Relaxed structures: LuCuO2

In LuCuO2, every Cu atom was replaced by Li or Ag. Each began in the structure of LuCuO2, and the atoms and the lattice relaxed within its symmetry.

LuCuO2 (P63/mmc), relaxed in PBEsol (VASP):
{"group": "P6_3/mmc", "cell": {"a": 3.422, "c": 11.349}, "sites": [["Cu", "2c", "1/3", "2/3", 0.25], ["Lu", "2a", 0, 0, 0], ["O", "4f", "1/3", "2/3", 0.0904]]}

LuCuO2 (P63/mmc), relaxed in WC (GPAW):
{"group": "P6_3/mmc", "cell": {"a": 3.417, "c": 11.39}, "sites": [["Cu", "2c", "1/3", "2/3", 0.25], ["Lu", "2a", 0, 0, 0], ["O", "4f", "1/3", "2/3", 0.09]]}

LuCuO2 (P63/mmc), relaxed in BEEF-vdW (VASP):
{"group": "P6_3/mmc", "cell": {"a": 3.478, "c": 11.606}, "sites": [["Cu", "2c", "1/3", "2/3", 0.25], ["Lu", "2a", 0, 0, 0], ["O", "4f", "1/3", "2/3", 0.0898]]}

LuCuO2 (P63/mmc), relaxed in r2SCAN (VASP):
{"group": "P6_3/mmc", "cell": {"a": 3.436, "c": 11.417}, "sites": [["Cu", "2c", "1/3", "2/3", 0.25], ["Lu", "2a", 0, 0, 0], ["O", "4f", "1/3", "2/3", 0.0905]]}

LuCuO2 (P63/mmc), relaxed in PBEsol+U+D3 (SIESTA):
{"group": "P6_3/mmc", "cell": {"a": 3.39, "c": 11.468}, "sites": [["Cu", "2c", "1/3", "2/3", 0.25], ["Lu", "2a", 0, 0, 0], ["O", "4f", "1/3", "2/3", 0.0906]]}

LuLiO2 (P63/mmc), unstable to distortion according to a learned potential, relaxed in PBEsol (VASP):
{"group": "P6_3/mmc", "cell": {"a": 3.369, "c": 11.484}, "sites": [["Li", "2c", "1/3", "2/3", 0.25], ["Lu", "2a", 0, 0, 0], ["O", "4f", "1/3", "2/3", 0.0955]]}

LuLiO2 (P63/mmc), unstable to distortion according to a learned potential, relaxed in WC (GPAW):
{"group": "P6_3/mmc", "cell": {"a": 3.37, "c": 11.584}, "sites": [["Li", "2c", "1/3", "2/3", 0.25], ["Lu", "2a", 0, 0, 0], ["O", "4f", "1/3", "2/3", 0.0946]]}

LuLiO2 (P63/mmc), unstable to distortion according to a learned potential, relaxed in BEEF-vdW (VASP):
{"group": "P6_3/mmc", "cell": {"a": 3.426, "c": 11.557}, "sites": [["Li", "2c", "1/3", "2/3", 0.25], ["Lu", "2a", 0, 0, 0], ["O", "4f", "1/3", "2/3", 0.0961]]}

LuLiO2 (P63/mmc), unstable to distortion according to a learned potential, relaxed in r2SCAN (VASP):
{"group": "P6_3/mmc", "cell": {"a": 3.388, "c": 11.49}, "sites": [["Li", "2c", "1/3", "2/3", 0.25], ["Lu", "2a", 0, 0, 0], ["O", "4f", "1/3", "2/3", 0.0957]]}

LuAgO2 (P63/mmc), relaxed in PBEsol (VASP):
{"group": "P6_3/mmc", "cell": {"a": 3.398, "c": 12.329}, "sites": [["Ag", "2c", "1/3", "2/3", 0.25], ["Lu", "2a", 0, 0, 0], ["O", "4f", "1/3", "2/3", 0.0844]]}

LuAgO2 (P63/mmc), relaxed in WC (GPAW):
{"group": "P6_3/mmc", "cell": {"a": 3.396, "c": 12.339}, "sites": [["Ag", "2c", "1/3", "2/3", 0.25], ["Lu", "2a", 0, 0, 0], ["O", "4f", "1/3", "2/3", 0.0843]]}

LuAgO2 (P63/mmc), relaxed in BEEF-vdW (VASP):
{"group": "P6_3/mmc", "cell": {"a": 3.458, "c": 12.659}, "sites": [["Ag", "2c", "1/3", "2/3", 0.25], ["Lu", "2a", 0, 0, 0], ["O", "4f", "1/3", "2/3", 0.0833]]}

LuAgO2 (P63/mmc), relaxed in r2SCAN (VASP):
{"group": "P6_3/mmc", "cell": {"a": 3.411, "c": 12.467}, "sites": [["Ag", "2c", "1/3", "2/3", 0.25], ["Lu", "2a", 0, 0, 0], ["O", "4f", "1/3", "2/3", 0.0843]]}

LuAgO2 (P63/mmc), relaxed in PBEsol+U+D3 (SIESTA):
{"group": "P6_3/mmc", "cell": {"a": 3.373, "c": 12.387}, "sites": [["Ag", "2c", "1/3", "2/3", 0.25], ["Lu", "2a", 0, 0, 0], ["O", "4f", "1/3", "2/3", 0.0843]]}
